Relaxed structures: Ca2ZnN2

In Ca2ZnN2, every Ca atom was replaced by Sr or Ba. Each began in the structure of Ca2ZnN2, and the atoms and the lattice relaxed within its symmetry.

Ca2ZnN2 (I4/mmm), relaxed in TPSS (VASP):
{"group": "I4/mmm", "cell": {"a": 3.584, "c": 12.604}, "sites": [["Ca", "4e", 0, 0, 0.337], ["N", "4e", 0, 0, 0.1463], ["Zn", "2a", 0, 0, 0]]}

Sr2ZnN2 (I4/mmm), relaxed in PBE (VASP):
{"group": "I4/mmm", "cell": {"a": 3.883, "c": 12.881}, "sites": [["N", "4e", 0, 0, 0.1433], ["Sr", "4e", 0, 0, 0.3412], ["Zn", "2a", 0, 0, 0]]}

Sr2ZnN2 (I4/mmm), relaxed in TPSS (VASP):
{"group": "I4/mmm", "cell": {"a": 3.864, "c": 12.857}, "sites": [["N", "4e", 0, 0, 0.1434], ["Sr", "4e", 0, 0, 0.3415], ["Zn", "2a", 0, 0, 0]]}

Ba2ZnN2 (I4/mmm), relaxed in PBEsol (Quantum ESPRESSO):
{"group": "I4/mmm", "cell": {"a": 4.131, "c": 12.841}, "sites": [["Ba", "4e", 0, 0, 0.3449], ["N", "4e", 0, 0, 0.1416], ["Zn", "2a", 0, 0, 0]]}

Sr2ZnN2 (I4/mmm), held on the lattice of Ca2ZnN2, relaxed in PBEsol (Quantum ESPRESSO):
{"group": "I4/mmm", "cell": {"a": 3.542, "c": 12.439}, "sites": [["N", "4e", 0, 0, 0.1434], ["Sr", "4e", 0, 0, 0.3426], ["Zn", "2a", 0, 0, 0]]}

Sr2ZnN2 (I4/mmm), held on the lattice of Ca2ZnN2, relaxed in PBE (VASP):
{"group": "I4/mmm", "cell": {"a": 3.596, "c": 12.6}, "sites": [["N", "4e", 0, 0, 0.1434], ["Sr", "4e", 0, 0, 0.3427], ["Zn", "2a", 0, 0, 0]]}

Sr2ZnN2 (I4/mmm), held on the lattice of Ca2ZnN2, relaxed in TPSS (VASP):
{"group": "I4/mmm", "cell": {"a": 3.584, "c": 12.605}, "sites": [["N", "4e", 0, 0, 0.1434], ["Sr", "4e", 0, 0, 0.3428], ["Zn", "2a", 0, 0, 0]]}
